Relaxed structures: Zr4ZnGaC2

Films of Zr4ZnGaC2 with (11-20) faces were cut to different thicknesses. Each has the bulk's composition, and bare surfaces. The in-plane lattice was held at the bulk's, and all atoms relaxed.

The (11-20) surface of Zr4ZnGaC2 (P-6m2), 4.9 Å film, relaxed in r2SCAN:
24
Lattice="14.2635 0 0 0 5.754 0 0 0 16.2883" pbc="T T F"
Zr 2.445 0.849 6.533
Zr 11.818 0.849 6.533
Zr 4.778 2.982 6.533
Zr 9.486 2.982 6.533
C 3.607 4.806 6.63
C 10.656 4.806 6.63
Ga 7.132 1.4 6.809
Zn 0 2.432 6.925
Zn 0 0 8.144
C 3.604 1.922 8.144
C 10.66 1.922 8.144
Ga 7.132 3.761 8.144
Zr 2.279 3.876 8.144
Zr 11.984 3.876 8.144
Zr 4.956 5.74 8.144
Zr 9.307 5.74 8.144
Zn 0 2.432 9.363
Ga 7.132 1.4 9.479
C 3.607 4.806 9.658
C 10.656 4.806 9.658
Zr 2.445 0.849 9.756
Zr 11.818 0.849 9.756
Zr 4.778 2.982 9.755
Zr 9.486 2.982 9.755

The (11-20) surface of Zr4ZnGaC2 (P-6m2), 4.9 Å film, relaxed in PBEsol:
24
Lattice="14.1812 0 0 0 5.6947 0 0 0 16.2883" pbc="T T F"
Zr 2.414 0.852 6.561
Zr 11.767 0.852 6.561
Zr 4.757 2.946 6.565
Zr 9.424 2.946 6.565
C 3.575 4.755 6.634
C 10.606 4.755 6.634
Ga 7.091 1.346 6.812
Zn 0 2.443 6.918
C 3.577 1.899 8.144
C 10.605 1.899 8.144
Ga 7.091 3.749 8.144
Zr 2.263 3.826 8.144
Zr 11.918 3.826 8.144
Zn 0 5.682 8.144
Zr 4.905 5.681 8.144
Zr 9.276 5.681 8.144
Zn 0 2.443 9.37
Ga 7.091 1.346 9.476
Zr 2.414 0.852 9.727
Zr 11.767 0.852 9.727
Zr 4.757 2.946 9.724
Zr 9.424 2.946 9.724
C 3.575 4.755 9.654
C 10.606 4.755 9.654

The (11-20) surface of Zr4ZnGaC2 (P-6m2), 6.6 Å film, relaxed in r2SCAN:
32
Lattice="14.2635 0 0 0 5.754 0 0 0 17.9325" pbc="T T F"
Zr 2.406 0.809 6.515
Zr 11.857 0.809 6.515
Zr 4.773 3.01 6.505
Zr 9.49 3.01 6.505
C 3.621 4.817 6.624
C 10.643 4.817 6.624
Ga 7.132 1.56 7.341
Zn 0 5.495 7.651
Zn 0 2.179 7.764
Ga 7.132 4.024 7.897
C 3.589 1.94 8.044
C 10.674 1.94 8.044
Zr 4.893 0.008 8.189
Zr 9.37 0.008 8.189
Zr 2.295 3.885 8.21
Zr 11.968 3.885 8.21
Zr 2.295 1.008 9.722
Zr 11.968 1.008 9.722
Zr 4.893 2.885 9.744
Zr 9.37 2.885 9.744
C 3.589 4.817 9.889
C 10.674 4.817 9.889
Ga 7.132 1.147 10.036
Zn 0 5.056 10.168
Zn 0 2.618 10.281
Ga 7.132 4.437 10.591
C 3.621 1.94 11.309
C 10.643 1.94 11.309
Zr 4.773 0.133 11.428
Zr 9.49 0.133 11.428
Zr 2.406 3.686 11.418
Zr 11.857 3.686 11.418

The (11-20) surface of Zr4ZnGaC2 (P-6m2), 6.6 Å film, relaxed in PBEsol:
32
Lattice="14.1812 0 0 0 5.6947 0 0 0 17.9325" pbc="T T F"
Zr 2.387 0.822 6.541
Zr 11.794 0.822 6.541
Zr 4.739 2.961 6.532
Zr 9.442 2.961 6.532
C 3.593 4.769 6.631
C 10.588 4.769 6.631
Ga 7.091 1.538 7.395
Zn 0 5.415 7.637
Zn 0 2.157 7.785
Ga 7.091 4.012 7.857
C 3.561 1.916 8.068
C 10.62 1.916 8.068
Zr 4.851 0.009 8.198
Zr 9.33 0.009 8.198
Zr 2.283 3.842 8.206
Zr 11.898 3.842 8.206
Zr 2.283 0.995 9.726
Zr 11.898 0.995 9.726
Zr 4.851 2.856 9.735
Zr 9.33 2.856 9.735
C 3.561 4.763 9.865
C 10.62 4.763 9.865
Ga 7.091 1.164 10.076
Zn 0 5.004 10.147
Zn 0 2.568 10.296
Ga 7.091 4.385 10.538
C 3.593 1.922 11.301
C 10.588 1.922 11.301
Zr 4.739 0.114 11.4
Zr 9.442 0.114 11.4
Zr 2.387 3.669 11.391
Zr 11.794 3.669 11.391

The (11-20) surface of Zr4ZnGaC2 (P-6m2), 8.2 Å film, relaxed in r2SCAN:
40
Lattice="14.2635 0 0 0 5.754 0 0 0 19.5767" pbc="T T F"
Zr 2.346 0.825 6.538
Zr 11.918 0.825 6.538
Zr 4.794 3.017 6.507
Zr 9.47 3.017 6.507
C 3.561 4.802 6.588
C 10.702 4.802 6.588
Ga 7.132 1.634 7.446
Zn 0 2.134 7.673
Ga 7.132 4.077 7.859
C 3.586 1.922 8.046
C 10.677 1.922 8.046
Zr 4.847 0.013 8.121
Zr 9.416 0.013 8.121
Zn 0 5.501 8.092
Zr 2.335 3.828 8.151
Zr 11.929 3.828 8.151
Ga 7.132 0.43 9.788
Zr 2.3 1.001 9.788
Zr 11.964 1.001 9.788
Zr 4.928 2.86 9.788
Zr 9.335 2.86 9.788
Zn 0 3.415 9.788
C 3.598 4.801 9.788
C 10.665 4.801 9.788
Zr 2.335 3.828 11.426
Zr 11.929 3.828 11.426
Zr 4.847 0.013 11.455
Zr 9.416 0.013 11.455
C 3.586 1.922 11.53
C 10.677 1.922 11.53
Zn 0 5.501 11.485
Ga 7.132 4.077 11.717
Zn 0 2.134 11.904
Ga 7.132 1.634 12.131
Zr 2.346 0.825 13.039
Zr 11.918 0.825 13.039
C 3.561 4.802 12.989
C 10.702 4.802 12.989
Zr 4.794 3.017 13.07
Zr 9.47 3.017 13.07

The (11-20) surface of Zr4ZnGaC2 (P-6m2), 8.2 Å film, relaxed in PBEsol:
40
Lattice="14.1812 0 0 0 5.6947 0 0 0 19.5767" pbc="T T F"
Zr 4.757 2.966 6.541
Zr 9.425 2.966 6.541
Zr 2.335 0.837 6.573
Zr 11.846 0.837 6.573
C 3.543 4.754 6.604
C 10.638 4.754 6.604
Ga 7.091 1.584 7.424
Zn 0 2.128 7.721
Ga 7.091 4.022 7.91
Zr 4.816 0.007 8.134
Zr 9.366 0.007 8.134
C 3.563 1.899 8.085
C 10.618 1.899 8.085
Zn 0 5.44 8.063
Zr 2.319 3.791 8.156
Zr 11.862 3.791 8.156
Ga 7.091 0.469 9.788
Zr 2.279 0.981 9.788
Zr 11.903 0.981 9.788
Zr 4.885 2.826 9.788
Zr 9.296 2.826 9.788
Zn 0 3.459 9.788
C 3.575 4.747 9.788
C 10.607 4.747 9.788
Zr 4.816 0.007 11.443
Zr 9.366 0.007 11.443
Zr 2.319 3.791 11.421
Zr 11.862 3.791 11.421
C 3.563 1.899 11.492
C 10.618 1.899 11.492
Zn 0 5.44 11.514
Ga 7.091 4.022 11.666
Zn 0 2.128 11.856
Ga 7.091 1.584 12.152
Zr 2.335 0.837 13.004
Zr 11.846 0.837 13.004
Zr 4.757 2.966 13.035
Zr 9.425 2.966 13.035
C 3.543 4.754 12.973
C 10.638 4.754 12.973
